Relaxed structures: Cu2GeSe3

In Cu2GeSe3, one Cu atom in 10 was replaced by Si or Bi. All runs used one cell of 30 atoms, in which the atoms and the lattice relaxed.

Cu2GeSe3 (Imm2), relaxed in HSE12:
{"group": "Imm2", "cell": {"a": 3.936, "b": 11.776, "c": 5.642}, "sites": [["Cu", "4d", 0, 0.3339, 0], ["Ge", "2a", 0, 0, 0.0341], ["Se", "2b", 0, 0.5, 0.2649], ["Se", "4d", 0, 0.1674, 0.2544]]}

Si substituting for Cu in Cu2GeSe3 (Imm2), 1 in 10, relaxed in r2SCAN:
30
Lattice="-6.3101 -5.8326 -2.6705 -6.3195 5.8447 -2.6688 8.437 -0.0082 -5.3738" pbc="T T T"
Se -1.979 0.002 -9.461
Cu -2.08 -1.947 -8.021
Cu -2.069 1.944 -8.047
Cu 2.092 1.977 -8.01
Se -4.211 -1.964 -6.875
Se 0.037 -1.994 -6.758
Se 4.261 -1.967 -6.788
Se -0.008 1.924 -6.801
Se -4.332 1.962 -6.844
Se 4.223 2.003 -6.847
Ge 4.171 0.054 -5.521
Cu -4.155 -3.862 -5.421
Si -0.029 -3.857 -5.387
Ge -8.363 -0.115 -5.444
Ge -4.353 -0.112 -5.4
Cu -0.031 3.847 -5.33
Cu -4.238 3.901 -5.297
Ge 0.009 0.116 -5.181
Se -6.224 -3.881 -4.163
Se -2.282 0.054 -4.16
Se -2.001 -3.802 -4.122
Se 2.289 -0.021 -4.068
Se 6.254 0.036 -4.054
Se -2.116 3.78 -4.138
Se -6.333 3.895 -4.118
Se -6.384 -0.023 -4.008
Ge -6.182 -5.817 -2.745
Cu -6.257 -2.022 -2.647
Cu -2.097 -1.803 -2.649
Cu -2.068 1.905 -2.612

Si substituting for Cu in Cu2GeSe3 (Imm2), 1 in 10, relaxed in PBEsol (doubtful: it relaxed to a cell whose proportions differ from the given one's by over 8%):
30
Lattice="-6.2608 -5.8035 -2.6527 -6.2572 5.8055 -2.6598 8.357 0.0052 -5.3339" pbc="T T T"
Se -2.008 -0.007 -9.353
Cu -2.073 -1.957 -7.968
Cu 2.142 -1.992 -7.959
Cu -2.096 1.942 -7.996
Cu 2.064 1.957 -7.954
Se -4.173 -1.974 -6.83
Se 0.028 -1.976 -6.756
Se 4.218 -1.972 -6.772
Se -4.249 1.972 -6.777
Se -0.029 1.978 -6.782
Se 4.185 2.007 -6.831
Ge 4.123 0.053 -5.481
Cu -4.115 -3.849 -5.378
Ge -8.324 -0.114 -5.409
Si -0.011 -3.83 -5.328
Ge -4.278 -0.12 -5.321
Cu -4.211 3.877 -5.267
Cu -0.024 3.87 -5.284
Ge 0.022 0.117 -5.242
Se -6.17 -3.833 -4.136
Se -2.02 -3.766 -4.1
Se -2.146 0.05 -4.098
Se -2.107 3.742 -4.132
Se -6.278 3.841 -4.087
Se -6.354 -0.026 -3.973
Se 2.193 -0.022 -4.031
Se 6.231 0.034 -4.033
Ge -6.148 -5.781 -2.728
Cu -2.069 -1.816 -2.637
Cu -2.035 1.904 -2.596

Si substituting for Cu in Cu2GeSe3 (Imm2), 1 in 10, relaxed in HSE06:
30
Lattice="-6.3319 -5.8464 -2.6962 -6.3493 5.8619 -2.683 8.4746 -0.0193 -5.4214" pbc="T T T"
Se -1.95 0.002 -9.597
Cu 2.19 -2.056 -8.068
Cu -2.073 -1.951 -8.068
Cu -2.026 1.943 -8.115
Cu 2.108 1.981 -8.05
Se -4.242 -1.948 -6.934
Se -4.402 1.924 -6.902
Se 4.248 1.988 -6.871
Se 0.038 -2.007 -6.75
Se 4.284 -1.946 -6.813
Se 0.008 1.848 -6.826
Ge 4.204 0.056 -5.559
Cu -4.171 -3.87 -5.474
Si -0.032 -3.897 -5.454
Ge -8.38 -0.115 -5.521
Ge -4.418 -0.115 -5.487
Cu -0.04 3.811 -5.389
Cu -4.263 3.929 -5.321
Ge -0.003 0.101 -5.146
Se -2.392 0.07 -4.253
Se -6.244 -3.903 -4.19
Se -1.965 -3.852 -4.153
Se -2.118 3.807 -4.159
Se -6.412 -0.024 -4.088
Se 2.346 -0.02 -4.125
Se 6.298 0.043 -4.129
Se -6.371 3.926 -4.136
Ge -6.174 -5.827 -2.801
Cu -2.117 -1.743 -2.658
Cu -2.085 1.899 -2.621

Si substituting for Cu in Cu2GeSe3 (Imm2), 1 in 10, relaxed in HSE12:
30
Lattice="-6.3254 -5.8376 -2.6945 -6.3493 5.8579 -2.6768 8.4728 -0.026 -5.4196" pbc="T T T"
Se -1.918 0.003 -9.605
Cu 2.187 -2.065 -8.057
Cu -2.062 -1.947 -8.055
Cu -2 1.942 -8.106
Cu 2.109 1.984 -8.039
Se -4.242 -1.938 -6.935
Se -4.411 1.909 -6.903
Se 4.247 1.979 -6.857
Se 4.282 -1.938 -6.8
Se 0.018 1.818 -6.81
Se 0.04 -2.007 -6.727
Ge 4.207 0.055 -5.553
Cu -4.169 -3.86 -5.473
Si -0.034 -3.901 -5.459
Ge -8.366 -0.111 -5.53
Ge -4.433 -0.115 -5.496
Cu -0.044 3.789 -5.393
Cu -4.259 3.924 -5.315
Ge -0.006 0.097 -5.108
Se -2.433 0.075 -4.261
Se -6.237 -3.902 -4.186
Se -2.114 3.805 -4.151
Se -1.954 -3.856 -4.149
Se -6.413 -0.022 -4.097
Se 2.365 -0.021 -4.123
Se 6.291 0.04 -4.135
Se -6.37 3.931 -4.132
Ge -6.153 -5.82 -2.802
Cu -2.122 -1.723 -2.649
Cu -2.089 1.895 -2.611

Bi substituting for Cu in Cu2GeSe3 (Imm2), 1 in 10, relaxed in r2SCAN:
30
Lattice="-6.3078 -5.863 -2.6851 -6.3084 5.9108 -2.7862 8.3968 0.0471 -5.438" pbc="T T T"
Se -2.384 0.056 -9.59
Cu -1.909 2.049 -8.29
Cu -2.222 -1.927 -8.191
Se -0.002 -1.664 -7.233
Se 4.224 2.039 -6.957
Se 0.094 2.164 -6.959
Se -4.215 -1.978 -6.878
Se 4.232 -1.92 -6.916
Se -3.766 1.958 -6.733
Ge 0.036 0.175 -5.683
Ge 4.114 0.079 -5.626
Cu -4.443 -3.951 -5.527
Ge -4.02 -0.066 -5.454
Cu -4.226 3.951 -5.407
Cu -0.031 4.034 -5.362
Ge -8.498 -0.085 -5.26
Bi -0.055 -3.588 -5.066
Se -6.413 -3.842 -4.172
Se 2.034 -0.059 -4.19
Se -6.104 0.079 -4.25
Se -6.335 3.912 -4.224
Se -2.142 3.955 -4.183
Se -1.923 -0.047 -4.133
Se 6.216 -0.007 -4.137
Se -2.57 -4.049 -3.972
Cu -6.172 -1.873 -2.809
Cu -6.233 1.982 -2.761
Cu -2.125 1.986 -2.801
Cu -2.071 -2.047 -2.728
Ge -0.064 0.04 -0.166

Bi substituting for Cu in Cu2GeSe3 (Imm2), 1 in 10, relaxed in PBEsol (doubtful: it relaxed to a cell whose proportions differ from the given one's by over 8%):
30
Lattice="-6.2496 -5.8171 -2.6411 -6.2459 5.8611 -2.7434 8.3364 0.0507 -5.3976" pbc="T T T"
Se -2.275 0.023 -9.449
Cu -1.836 2.034 -8.252
Cu -2.174 -1.937 -8.075
Se 0.014 -1.721 -7.12
Se 4.219 -1.91 -6.904
Se 4.193 2.018 -6.914
Se 0.098 2.209 -6.892
Se -4.197 -1.997 -6.839
Se -0.032 -5.66 -6.67
Se -3.675 1.857 -6.708
Ge 0.074 0.191 -5.64
Cu -4.43 -3.941 -5.503
Ge 4.202 0.067 -5.539
Cu -4.196 3.842 -5.416
Cu -0.029 4.09 -5.369
Ge -8.462 -0.112 -5.312
Ge -4.025 -0.121 -5.324
Bi 0.005 -3.135 -4.616
Se 2.075 -0.084 -4.167
Se -6.226 0.061 -4.196
Se -2.118 3.845 -4.202
Se -6.342 -3.796 -4.133
Se -1.849 -0.068 -4.081
Se -6.245 3.835 -4.138
Se -2.568 -4.029 -3.997
Cu -6.153 -1.86 -2.755
Cu -2.107 1.934 -2.76
Cu -2.028 -2.064 -2.697
Cu -6.203 1.914 -2.696
Ge -0.102 0.049 -0.129

Bi substituting for Cu in Cu2GeSe3 (Imm2), 1 in 10, relaxed in HSE06:
30
Lattice="-6.228 -5.913 -2.8283 -6.2571 5.9533 -2.8503 8.2636 -0.0102 -5.5383" pbc="T T T"
Se -2.525 0.048 -9.902
Cu -2.267 -1.944 -8.475
Cu -2.038 2.002 -8.443
Se -0.065 -1.704 -7.353
Se 4.099 -2.017 -7.078
Se 4.148 2.003 -7.057
Se 0.027 2.084 -7.098
Se -4.179 -1.971 -7.034
Se -3.844 2.019 -6.811
Ge 3.977 -0.009 -5.867
Ge 0.009 0.125 -5.828
Cu -4.268 -3.99 -5.661
Ge -3.977 -0.059 -5.65
Bi -0.023 -3.918 -5.495
Ge -8.369 -0.085 -5.368
Cu -0.057 3.922 -5.429
Cu -4.181 4.061 -5.442
Se 5.999 -0.245 -4.41
Se -6.318 -3.932 -4.336
Se -1.919 -0.025 -4.293
Se 2.004 -0.048 -4.338
Se -5.927 0.055 -4.335
Se -6.308 3.963 -4.317
Se -2.128 4.047 -4.208
Se -2.361 -4.045 -4.102
Cu -6.138 -1.944 -2.944
Cu -2.088 2.022 -2.887
Cu -2.071 -2.008 -2.804
Cu -6.155 2.005 -2.844
Ge -0.104 0.01 -0.222

Bi substituting for Cu in Cu2GeSe3 (Imm2), 1 in 10, relaxed in HSE12:
30
Lattice="-6.1947 -5.9179 -2.8978 -6.2118 5.9209 -2.8694 8.1806 -0.0252 -5.5556" pbc="T T T"
Se -2.607 0.019 -9.996
Cu -2.283 -1.974 -8.576
Cu -2.099 1.962 -8.494
Se -0.1 -1.776 -7.343
Se 4.013 -2.052 -7.149
Se -4.166 -1.974 -7.095
Se -0.009 2.017 -7.145
Se 4.089 1.976 -7.095
Se -3.841 2.038 -6.806
Ge 3.911 -0.048 -5.95
Ge -0.011 0.083 -5.862
Cu -4.216 -3.997 -5.715
Ge -3.96 -0.068 -5.717
Bi 0.039 -4.031 -5.598
Cu -0.056 3.86 -5.466
Ge -8.31 -0.08 -5.434
Cu -4.137 4.093 -5.431
Se 5.884 -0.325 -4.499
Se -6.285 -3.967 -4.412
Se 1.976 -0.051 -4.389
Se -5.882 0.026 -4.376
Se -6.272 3.933 -4.359
Se -1.92 -0.031 -4.337
Se -2.271 -4.018 -4.193
Se -2.094 4.065 -4.204
Cu -6.132 -1.987 -3.01
Cu -6.114 1.981 -2.887
Cu -2.071 2.021 -2.917
Cu -2.065 -2.005 -2.841
Ge -0.144 -0.013 -0.235
